Tetragonal NiAl5 from first principles

The starting structure is that of Al (Fm-3m), with 1/6 of the Al replaced by Ni in one ordered arrangement.

How was it computed?
We optimised the atoms and lattice with plane-wave PBE in VASP, keeping the symmetry. For comparison we relaxed it with the machine-learned potential MACE-MPA-0.

Computing times, on virtual CPUs of a shared server
Method | k-points | One run
PBE (VASP) | 12×12×3 | 81 s on 1 CPU
r2SCAN (VASP) | 12×12×3 | 6.4 min on 1 CPU
MACE-MPA-0 | n/a | under 1 s on 1 CPU
One run is the wall time to compute the 6-atom cell from scratch, at fixed geometry with those k-points, plus any analysis of its bands, orbitals and charges, which differs between methods.

PBE: This metal's shear constants change too much with the k-mesh or smearing to give. The properties listed below are for a state with no moment on Ni. The plasma energy is the unscreened one, from the bands' slopes on the Fermi surface, which was sampled on a fine grid of its own, and not on the k-mesh. It is not the plasmon's energy, which is shifted by transitions between bands. Among metals that have been measured, Drude fits to optical data mostly come within 10% of such values for simple and noble metals. They are up to about 40% lower for transition metals and their compounds, and lower still for strongly correlated ones. The mean over directions is a root mean square. The product ρλ of resistivity and mean free path follows from the Fermi surface alone, which was sampled on a fine grid of its own, and not on the k-mesh. It assumes one mean free path λ for all electrons, and gives neither ρ nor λ by itself. The smaller it is, the less resistivity a thin film's or wire's surfaces add. As a guide to real films it is rough: among metals that have been measured, fits to resistivity against thickness match it for some, and are larger for most, at times tenfold. The mean over directions is a harmonic one, and can be far from the value in any one direction: here the values in the basal plane and along c differ by a factor of up to 1.6.

Where are the atoms?
data_NiAl5
_symmetry_space_group_name_H-M 'P4/mmm'
_symmetry_Int_Tables_number 123
_cell_length_a 2.819
_cell_length_b 2.819
_cell_length_c 11.335
_cell_angle_alpha 90
_cell_angle_beta 90
_cell_angle_gamma 90
loop_
_atom_site_label
_atom_site_fract_x
_atom_site_fract_y
_atom_site_fract_z
Al1 0 0 0.1348
Al2 0.5 0.5 0.3197
Al3 0 0 0.5
Ni1 0.5 0.5 0

What does the calculation predict?
Property | PBE | MACE-MPA-0
Formation energy (eV/atom) | −0.211 | −0.211
Volume per atom (Å³) | 15.01 | 15.00
Drude plasma energy (mean over directions), in eV | 7.76 | n/a
Resistivity times mean free path, ρλ (mean over directions), in 10⁻¹⁶ Ω m² | 8.06 | n/a

It has no band gap in PBE, and the states at the Fermi level are mainly Ni d and Al p.

What is known of its stability?
At 0 K, MACE-MPA-0 finds no imaginary vibration in a supercell of 24 atoms.